Ta2VO6 (P-421m)

Ta2VO6 was built from Ta2VO6 (P42/mnm) by rearranging the V and Ta atoms into a pattern of space group P-421m.

PBE: plane-wave DFT (VASP), gave the structure
PET-OMat-S: machine-learned potential, relaxed for itself

Computing times, on virtual CPUs of a shared server
Method | k-points | One run
PBE (VASP) | 6×6×4 | 3.5 min on 12 CPUs
PET-OMat-S | n/a | under 1 s on 1 CPU
One run is the wall time to compute the 18-atom cell from scratch, at fixed geometry with those k-points, plus any analysis of its bands, orbitals and charges, which differs between methods.

PBE often misses the gap of magnetic compounds like this one. Bulk Ta2VO6 (P-421m order) was computed with parallel spins. At its relaxed geometry under PBE, one antiparallel start ends within 15 meV per magnetic atom, so the true order is left open.

data_Ta2VO6
_symmetry_space_group_name_H-M 'P-421m'
_symmetry_Int_Tables_number 113
_cell_length_a 4.79
_cell_length_b 4.79
_cell_length_c 9.197
_cell_angle_alpha 90
_cell_angle_beta 90
_cell_angle_gamma 90
loop_
_atom_site_label
_atom_site_fract_x
_atom_site_fract_y
_atom_site_fract_z
O1 0.2983 0.2017 0.4107
O2 0.3023 0.1977 0.0806
O3 0.2031 0.7031 0.2399
V1 0 0.5 0.418
Ta1 0 0.5 0.0894
Ta2 0.5 0 0.2683

Ta has 6 O at 1.89 to 2.19 Å; V has 6 O at 2.02 to 2.14 Å.

Formation energy (eV/atom): PBE gives −2.651
Spin moment per atom (μB): PBE gives 0.32
Volume per atom (Å³): PBE gives 11.72, PET-OMat-S gives 12.10
Bulk modulus (GPa): PET-OMat-S gives 176

It has no band gap in PBE.

At 0 K, PET-OMat-S finds no imaginary vibration in a supercell of 72 atoms. In PBE another ordering, of space group P42/mnm, lies 4 meV/atom lower.